Hexagonal Ta6FeAl2 from first principles

This crystal was modelled from Zr6FeAl2 (P-62m) by replacing Zr by Ta.

VASP relaxed the cell in r2SCAN, with PBE PAW potentials (Al, Fe, Ta_pv), a 450 eV cutoff, Gaussian smearing of 0.1 eV. That geometry also served for LDA (GPAW). A copy was also relaxed with the machine-learned potential MACE-MPA-0.

Computing times, on virtual CPUs of a shared AMD EPYC server
Method | k-points | One run
r2SCAN (VASP) | 5×5×9 | not given
r2SCAN (GPAW) | 5×5×9 | 10 min on 8 CPUs
LDA (GPAW) | 5×5×9 | 4.1 min on 2 CPUs
revTPSS (VASP) | 5×5×9 | not given
MACE-MPA-0 | n/a | under 1 s on 1 CPU
PBEsol+DMFT (w2dynamics) | 10×6×6 | not given
One run is the wall time to compute the 9-atom cell from scratch, at fixed geometry with those k-points, plus any analysis of its bands, orbitals and charges, which differs between methods. DMFT's k-points and times are for primitive cells, which can have fewer atoms, and one run covers its bands and all the iterations of its loop.

A machine-learned potential finds that this structure, once disturbed, distorts and gains at least 11 meV per atom. The properties listed below are for a state with no moment on Fe. The density of states is a broadened average over interpolated bands, and can be 20% or more from the value at the Fermi level itself.

Hexagonal, P-62m (No. 189), with a = 7.328 Å, c = 3.223 Å
Al 2d (1/3, 2/3, 1/2)
Fe 1a (0, 0, 0)
Ta 3f (0, 0.4034, 0), 3g (0, 0.7471, 1/2)

Property | Method and value
Formation energy (eV/atom) | r2SCAN gives −0.152, MACE-MPA-0 gives −0.146
Volume per atom (Å³) | r2SCAN gives 16.66, MACE-MPA-0 gives 16.54
Bulk modulus (GPa) | MACE-MPA-0 gives 180
Density of states at E_F (states/eV per atom) | r2SCAN gives 0.61, LDA gives 0.67

It has no band gap in r2SCAN, and the states at the Fermi level are mainly Ta d and Fe d. The force field EAM has no result, as it relaxes the crystal to another structure. Dynamical mean-field theory (PBEsol+DMFT in w2dynamics; U = 6.6 eV and J = 0.82 eV on Fe d) describes the paramagnet at 600 K. Such results depend on U and J. The paramagnet is a Fermi liquid. It has a mass enhancement of 1.0 and no large unscreened d moment.

At 0 K, MACE-MPA-0 finds it unstable, with imaginary vibration in a supercell of 36 atoms (down to 69i cm⁻¹).